Relaxed structures: Zn8S3Se5

In Zn8S3Se5, every Zn atom was replaced by Cd or Hg. Each began in the structure of Zn8S3Se5, and the atoms and the lattice relaxed within its symmetry.

Zn8S3Se5 (R3m), relaxed in r2SCAN:
{"group": "R3m", "cell": {"a": 3.933, "c": 77.109}, "sites": [["S", "3a", 0, 0, 0.1555], ["S", "3a", 0, 0, 0.281], ["S", "3a", 0, 0, 0.7826], ["Se", "3a", 0, 0, 0.0316], ["Se", "3a", 0, 0, 0.4078], ["Se", "3a", 0, 0, 0.5299], ["Se", "3a", 0, 0, 0.6553], ["Se", "3a", 0, 0, 0.9061], ["Zn", "3a", 0, 0, 0.1252], ["Zn", "3a", 0, 0, 0.2507], ["Zn", "3a", 0, 0, 0.3761], ["Zn", "3a", 0, 0, 0.4981], ["Zn", "3a", 0, 0, 0.6235], ["Zn", "3a", 0, 0, 0.7524], ["Zn", "3a", 0, 0, 0.8744], ["Zn", "3a", 0, 0, 0.9998]]}

Zn8S3Se5 (R3m), relaxed in PBEsol:
{"group": "R3m", "cell": {"a": 3.91, "c": 76.67}, "sites": [["S", "3a", 0, 0, 0.1555], ["S", "3a", 0, 0, 0.281], ["S", "3a", 0, 0, 0.7827], ["Se", "3a", 0, 0, 0.0316], ["Se", "3a", 0, 0, 0.4078], ["Se", "3a", 0, 0, 0.5299], ["Se", "3a", 0, 0, 0.6553], ["Se", "3a", 0, 0, 0.9061], ["Zn", "3a", 0, 0, 0.1252], ["Zn", "3a", 0, 0, 0.2507], ["Zn", "3a", 0, 0, 0.3761], ["Zn", "3a", 0, 0, 0.498], ["Zn", "3a", 0, 0, 0.6234], ["Zn", "3a", 0, 0, 0.7524], ["Zn", "3a", 0, 0, 0.8744], ["Zn", "3a", 0, 0, 0.9998]]}

Zn8S3Se5 (R3m), relaxed in HSEsol:
{"group": "R3m", "cell": {"a": 3.912, "c": 76.692}, "sites": [["S", "3a", 0, 0, 0.2174], ["S", "3a", 0, 0, 0.719], ["S", "3a", 0, 0, 0.8444], ["Se", "3a", 0, 0, 0.0939], ["Se", "3a", 0, 0, 0.3447], ["Se", "3a", 0, 0, 0.4701], ["Se", "3a", 0, 0, 0.5922], ["Se", "3a", 0, 0, 0.9684], ["Zn", "3a", 0, 0, 0.0002], ["Zn", "3a", 0, 0, 0.1256], ["Zn", "3a", 0, 0, 0.2477], ["Zn", "3a", 0, 0, 0.3765], ["Zn", "3a", 0, 0, 0.5019], ["Zn", "3a", 0, 0, 0.6239], ["Zn", "3a", 0, 0, 0.7493], ["Zn", "3a", 0, 0, 0.8748]]}

Cd8S3Se5 (R3m), relaxed in r2SCAN:
{"group": "R3m", "cell": {"a": 4.267, "c": 83.732}, "sites": [["Cd", "3a", 0, 0, 0.0002], ["Cd", "3a", 0, 0, 0.1256], ["Cd", "3a", 0, 0, 0.2477], ["Cd", "3a", 0, 0, 0.3765], ["Cd", "3a", 0, 0, 0.5019], ["Cd", "3a", 0, 0, 0.6239], ["Cd", "3a", 0, 0, 0.7493], ["Cd", "3a", 0, 0, 0.8748], ["S", "3a", 0, 0, 0.2173], ["S", "3a", 0, 0, 0.7189], ["S", "3a", 0, 0, 0.8444], ["Se", "3a", 0, 0, 0.0939], ["Se", "3a", 0, 0, 0.3447], ["Se", "3a", 0, 0, 0.4701], ["Se", "3a", 0, 0, 0.5923], ["Se", "3a", 0, 0, 0.9685]]}

Cd8S3Se5 (R3m), relaxed in PBEsol:
{"group": "R3m", "cell": {"a": 4.23, "c": 83.012}, "sites": [["Cd", "3a", 0, 0, 0.0002], ["Cd", "3a", 0, 0, 0.1256], ["Cd", "3a", 0, 0, 0.2476], ["Cd", "3a", 0, 0, 0.3765], ["Cd", "3a", 0, 0, 0.5019], ["Cd", "3a", 0, 0, 0.6239], ["Cd", "3a", 0, 0, 0.7493], ["Cd", "3a", 0, 0, 0.8748], ["S", "3a", 0, 0, 0.2173], ["S", "3a", 0, 0, 0.7189], ["S", "3a", 0, 0, 0.8443], ["Se", "3a", 0, 0, 0.0939], ["Se", "3a", 0, 0, 0.3447], ["Se", "3a", 0, 0, 0.4702], ["Se", "3a", 0, 0, 0.5923], ["Se", "3a", 0, 0, 0.9685]]}

Cd8S3Se5 (R3m), relaxed in HSEsol:
{"group": "R3m", "cell": {"a": 4.221, "c": 82.833}, "sites": [["Cd", "3a", 0, 0, 0.0002], ["Cd", "3a", 0, 0, 0.1256], ["Cd", "3a", 0, 0, 0.2477], ["Cd", "3a", 0, 0, 0.3764], ["Cd", "3a", 0, 0, 0.5019], ["Cd", "3a", 0, 0, 0.6239], ["Cd", "3a", 0, 0, 0.7493], ["Cd", "3a", 0, 0, 0.8748], ["S", "3a", 0, 0, 0.2173], ["S", "3a", 0, 0, 0.7189], ["S", "3a", 0, 0, 0.8443], ["Se", "3a", 0, 0, 0.0939], ["Se", "3a", 0, 0, 0.3447], ["Se", "3a", 0, 0, 0.4701], ["Se", "3a", 0, 0, 0.5923], ["Se", "3a", 0, 0, 0.9685]]}

Cd8S3Se5 (R3m), relaxed in HSE06:
{"group": "R3m", "cell": {"a": 4.274, "c": 83.877}, "sites": [["Cd", "3a", 0, 0, 0.0002], ["Cd", "3a", 0, 0, 0.1256], ["Cd", "3a", 0, 0, 0.2477], ["Cd", "3a", 0, 0, 0.3764], ["Cd", "3a", 0, 0, 0.5018], ["Cd", "3a", 0, 0, 0.624], ["Cd", "3a", 0, 0, 0.7494], ["Cd", "3a", 0, 0, 0.8748], ["S", "3a", 0, 0, 0.2174], ["S", "3a", 0, 0, 0.719], ["S", "3a", 0, 0, 0.8444], ["Se", "3a", 0, 0, 0.0939], ["Se", "3a", 0, 0, 0.3447], ["Se", "3a", 0, 0, 0.4701], ["Se", "3a", 0, 0, 0.5923], ["Se", "3a", 0, 0, 0.9685]]}

Hg8S3Se5 (R3m), relaxed in PBEsol:
{"group": "R3m", "cell": {"a": 4.266, "c": 83.752}, "sites": [["Hg", "3a", 0, 0, 0.1252], ["Hg", "3a", 0, 0, 0.2507], ["Hg", "3a", 0, 0, 0.3761], ["Hg", "3a", 0, 0, 0.4981], ["Hg", "3a", 0, 0, 0.6235], ["Hg", "3a", 0, 0, 0.7524], ["Hg", "3a", 0, 0, 0.8745], ["Hg", "3a", 0, 0, 0.9999], ["S", "3a", 0, 0, 0.1557], ["S", "3a", 0, 0, 0.281], ["S", "3a", 0, 0, 0.7827], ["Se", "3a", 0, 0, 0.0315], ["Se", "3a", 0, 0, 0.4077], ["Se", "3a", 0, 0, 0.5299], ["Se", "3a", 0, 0, 0.6553], ["Se", "3a", 0, 0, 0.906]]}

Hg8S3Se5 (R3m), relaxed in HSE06:
{"group": "R3m", "cell": {"a": 4.298, "c": 84.382}, "sites": [["Hg", "3a", 0, 0, 0.0001], ["Hg", "3a", 0, 0, 0.1255], ["Hg", "3a", 0, 0, 0.2478], ["Hg", "3a", 0, 0, 0.3764], ["Hg", "3a", 0, 0, 0.5018], ["Hg", "3a", 0, 0, 0.6239], ["Hg", "3a", 0, 0, 0.7494], ["Hg", "3a", 0, 0, 0.8748], ["S", "3a", 0, 0, 0.2174], ["S", "3a", 0, 0, 0.719], ["S", "3a", 0, 0, 0.8443], ["Se", "3a", 0, 0, 0.0939], ["Se", "3a", 0, 0, 0.3447], ["Se", "3a", 0, 0, 0.4701], ["Se", "3a", 0, 0, 0.5924], ["Se", "3a", 0, 0, 0.9685]]}
